Relaxed structures: MgWO4

In MgWO4, a fraction x of the W atoms was replaced by Te. Every composition used one cell of 24 atoms with 4 of these sites, and the atoms and the lattice relaxed.

Mg4W3TeO16 (C2), relaxed in PBEsol (VASP):
{"group": "C2", "cell": {"a": 9.386, "b": 11.332, "c": 6.756, "beta": 132.78}, "sites": [["Mg", "2b", 0, 0.4644, 0.5], ["Mg", "2b", 0, 0.9577, 0.5], ["Mg", "4c", 0.2473, 0.2945, 0.0011], ["O", "4c", 0.0146, 0.6766, 0.8152], ["O", "4c", 0.018, 0.1784, 0.8147], ["O", "4c", 0.0513, 0.934, 0.8466], ["O", "4c", 0.0522, 0.435, 0.8445], ["O", "4c", 0.1922, 0.8122, 0.6441], ["O", "4c", 0.1951, 0.3135, 0.6521], ["O", "4c", 0.2294, 0.0704, 0.6781], ["O", "4c", 0.2388, 0.5723, 0.6913], ["Te", "2a", 0, 0.5419, 0], ["W", "2a", 0, 0.0325, 0], ["W", "4c", 0.2416, 0.2149, 0.4932]]}

Mg4W3TeO16 (C2), relaxed in r2SCAN (VASP):
{"group": "C2", "cell": {"a": 9.361, "b": 11.323, "c": 6.752, "beta": 132.77}, "sites": [["Mg", "2a", 0, 0.2077, 0], ["Mg", "2a", 0, 0.7135, 0], ["Mg", "4c", 0.2466, 0.5452, 0.5006], ["O", "4c", 0.0155, 0.9264, 0.3175], ["O", "4c", 0.0179, 0.429, 0.314], ["O", "4c", 0.0508, 0.1838, 0.3456], ["O", "4c", 0.0517, 0.6859, 0.345], ["O", "4c", 0.1925, 0.062, 0.145], ["O", "4c", 0.1959, 0.5636, 0.1533], ["O", "4c", 0.2307, 0.3195, 0.1801], ["O", "4c", 0.2383, 0.8217, 0.1911], ["Te", "2b", 0, 0.7921, 0.5], ["W", "2b", 0, 0.2817, 0.5], ["W", "4c", 0.242, 0.4654, 0.9938]]}

Mg2WTeO8 (P2), relaxed in HSE06 (VASP):
{"group": "P2", "cell": {"a": 4.696, "b": 5.643, "c": 4.963, "beta": 91.84}, "sites": [["Mg", "1a", 0, 0.8239, 0], ["Mg", "1b", 0, 0.15, 0.5], ["O", "2e", 0.2379, 0.1285, 0.8546], ["O", "2e", 0.2451, 0.881, 0.3425], ["O", "2e", 0.2847, 0.6092, 0.8119], ["O", "2e", 0.2867, 0.3991, 0.315], ["Te", "1d", 0.5, 0.6699, 0.5], ["W", "1c", 0.5, 0.3205, 0]]}

Mg2WTeO8 (P2), relaxed in PBEsol (VASP):
{"group": "P2", "cell": {"a": 4.704, "b": 5.651, "c": 4.978, "beta": 91.73}, "sites": [["Mg", "1c", 0.5, 0.8253, 0], ["Mg", "1d", 0.5, 0.1534, 0.5], ["O", "2e", 0.2164, 0.3976, 0.6862], ["O", "2e", 0.2182, 0.6069, 0.1855], ["O", "2e", 0.2563, 0.8853, 0.6593], ["O", "2e", 0.2638, 0.1252, 0.1462], ["Te", "1b", 0, 0.6719, 0.5], ["W", "1a", 0, 0.3194, 0]]}

Mg2WTeO8 (P2), relaxed in r2SCAN (VASP):
{"group": "P2", "cell": {"a": 4.688, "b": 5.641, "c": 4.969, "beta": 91.61}, "sites": [["Mg", "1a", 0, 0.8263, 0], ["Mg", "1b", 0, 0.1511, 0.5], ["O", "2e", 0.2362, 0.1258, 0.8529], ["O", "2e", 0.2447, 0.8833, 0.3412], ["O", "2e", 0.2824, 0.6091, 0.8132], ["O", "2e", 0.2842, 0.3979, 0.3159], ["Te", "1d", 0.5, 0.6713, 0.5], ["W", "1c", 0.5, 0.3189, 0]]}

Mg4WTe3O16 (C2), relaxed in PBEsol (VASP):
{"group": "C2", "cell": {"a": 9.406, "b": 11.257, "c": 6.727, "beta": 131.84}, "sites": [["Mg", "2a", 0, 0.0505, 0], ["Mg", "2a", 0, 0.5456, 0], ["Mg", "4c", 0.2426, 0.707, 0.4976], ["O", "4c", 0.0169, 0.3225, 0.3157], ["O", "4c", 0.0181, 0.8219, 0.3149], ["O", "4c", 0.054, 0.563, 0.3451], ["O", "4c", 0.058, 0.0639, 0.3529], ["O", "4c", 0.1975, 0.1848, 0.1535], ["O", "4c", 0.2017, 0.6829, 0.1621], ["O", "4c", 0.2288, 0.928, 0.1798], ["O", "4c", 0.2382, 0.4258, 0.1895], ["Te", "2b", 0, 0.4576, 0.5], ["Te", "4c", 0.2444, 0.7902, 0.9963], ["W", "2b", 0, 0.9661, 0.5]]}

Mg4WTe3O16 (C2), relaxed in r2SCAN (VASP):
{"group": "C2", "cell": {"a": 9.366, "b": 11.231, "c": 6.71, "beta": 131.89}, "sites": [["Mg", "2a", 0, 0.0512, 0], ["Mg", "2a", 0, 0.5471, 0], ["Mg", "4c", 0.242, 0.7061, 0.4973], ["O", "4c", 0.0165, 0.322, 0.3167], ["O", "4c", 0.017, 0.821, 0.3133], ["O", "4c", 0.054, 0.5617, 0.346], ["O", "4c", 0.0574, 0.0638, 0.3518], ["O", "4c", 0.1975, 0.1858, 0.1527], ["O", "4c", 0.202, 0.6841, 0.1616], ["O", "4c", 0.2298, 0.9281, 0.1799], ["O", "4c", 0.2369, 0.4258, 0.1868], ["Te", "2b", 0, 0.457, 0.5], ["Te", "4c", 0.2451, 0.7906, 0.997], ["W", "2b", 0, 0.9664, 0.5]]}

MgTeO4 (P2/c), relaxed in HSE06 (VASP):
{"group": "P2/c", "cell": {"a": 4.688, "b": 5.589, "c": 5.019, "beta": 93.26}, "sites": [["Mg", "2e", 0, 0.1511, 0.75], ["O", "4g", 0.2403, 0.1254, 0.0959], ["O", "4g", 0.2846, 0.3953, 0.5661], ["Te", "2f", 0.5, 0.3356, 0.25]]}

MgTeO4 (P2/c), relaxed in PBEsol (VASP):
{"group": "P2/c", "cell": {"a": 4.703, "b": 5.602, "c": 5.054, "beta": 93.2}, "sites": [["Mg", "2e", 0, 0.1544, 0.75], ["O", "4g", 0.2388, 0.1201, 0.0937], ["O", "4g", 0.2798, 0.3956, 0.5664], ["Te", "2f", 0.5, 0.3327, 0.25]]}

MgTeO4 (P2/c), relaxed in r2SCAN (VASP):
{"group": "P2/c", "cell": {"a": 4.679, "b": 5.587, "c": 5.028, "beta": 93.02}, "sites": [["Mg", "2e", 0, 0.1521, 0.75], ["O", "4g", 0.2396, 0.1227, 0.0944], ["O", "4g", 0.2816, 0.395, 0.5671], ["Te", "2f", 0.5, 0.3337, 0.25]]}
